Relaxed structures: LaSe2

In LaSe2, every La atom was replaced by Y or Eu. Each began in the structure of LaSe2, and the atoms and the lattice relaxed within its symmetry.

LaSe2 (P4/nmm), unstable to distortion according to a learned potential, relaxed in PBEsol (VASP):
{"group": "P4/nmm", "origin": 2, "cell": {"a": 4.17, "c": 8.54}, "sites": [["La", "2c", 0.25, 0.25, 0.7247], ["Se", "2a", 0.25, 0.75, 0], ["Se", "2c", 0.25, 0.25, 0.3643]]}

LaSe2 (P4/nmm), unstable to distortion according to a learned potential, relaxed in r2SCAN (VASP):
{"group": "P4/nmm", "origin": 2, "cell": {"a": 4.231, "c": 8.671}, "sites": [["La", "2c", 0.25, 0.25, 0.7248], ["Se", "2a", 0.25, 0.75, 0], ["Se", "2c", 0.25, 0.25, 0.3656]]}

LaSe2 (P4/nmm), unstable to distortion according to a learned potential, relaxed in AM05 (SIESTA):
{"group": "P4/nmm", "origin": 2, "cell": {"a": 4.213, "c": 8.59}, "sites": [["La", "2c", 0.25, 0.25, 0.7238], ["Se", "2a", 0.25, 0.75, 0], ["Se", "2c", 0.25, 0.25, 0.3643]]}

YSe2 (P4/nmm), unstable to distortion according to a learned potential, relaxed in PBEsol (VASP):
{"group": "P4/nmm", "origin": 2, "cell": {"a": 4.016, "c": 8.216}, "sites": [["Se", "2a", 0.25, 0.75, 0], ["Se", "2c", 0.25, 0.25, 0.3696], ["Y", "2c", 0.25, 0.25, 0.7272]]}

YSe2 (P4/nmm), unstable to distortion according to a learned potential, relaxed in LDA (GPAW):
{"group": "P4/nmm", "origin": 2, "cell": {"a": 3.979, "c": 8.131}, "sites": [["Se", "2a", 0.25, 0.75, 0], ["Se", "2c", 0.25, 0.25, 0.3695], ["Y", "2c", 0.25, 0.25, 0.7274]]}

YSe2 (P4/nmm), unstable to distortion according to a learned potential, relaxed in r2SCAN-L (VASP):
{"group": "P4/nmm", "origin": 2, "cell": {"a": 4.074, "c": 8.281}, "sites": [["Se", "2a", 0.25, 0.75, 0], ["Se", "2c", 0.25, 0.25, 0.3695], ["Y", "2c", 0.25, 0.25, 0.7263]]}

YSe2 (P4/nmm), unstable to distortion according to a learned potential, relaxed in AM05 (SIESTA):
{"group": "P4/nmm", "origin": 2, "cell": {"a": 4.05, "c": 8.22}, "sites": [["Se", "2a", 0.25, 0.75, 0], ["Se", "2c", 0.25, 0.25, 0.3695], ["Y", "2c", 0.25, 0.25, 0.7262]]}

EuSe2 (P4/nmm), spin-polarized, relaxed in PBEsol (VASP):
{"group": "P4/nmm", "origin": 2, "cell": {"a": 4.027, "c": 8.581}, "sites": [["Eu", "2c", 0.25, 0.25, 0.715], ["Se", "2a", 0.25, 0.75, 0], ["Se", "2c", 0.25, 0.25, 0.3649]]}

EuSe2 (P4/nmm), spin-polarized, relaxed in r2SCAN (VASP):
{"group": "P4/nmm", "origin": 2, "cell": {"a": 4.083, "c": 8.835}, "sites": [["Eu", "2c", 0.25, 0.25, 0.7124], ["Se", "2a", 0.25, 0.75, 0], ["Se", "2c", 0.25, 0.25, 0.3656]]}

EuSe2 (P4/nmm), held on the lattice of LaSe2, spin-polarized, relaxed in PBEsol (VASP):
{"group": "P4/nmm", "origin": 2, "cell": {"a": 4.17, "c": 8.54}, "sites": [["Eu", "2c", 0.25, 0.25, 0.7124], ["Se", "2a", 0.25, 0.75, 0], ["Se", "2c", 0.25, 0.25, 0.3614]]}

EuSe2 (P4/nmm), held on the lattice of LaSe2, spin-polarized, relaxed in r2SCAN (VASP):
{"group": "P4/nmm", "origin": 2, "cell": {"a": 4.231, "c": 8.673}, "sites": [["Eu", "2c", 0.25, 0.25, 0.7101], ["Se", "2a", 0.25, 0.75, 0], ["Se", "2c", 0.25, 0.25, 0.3621]]}
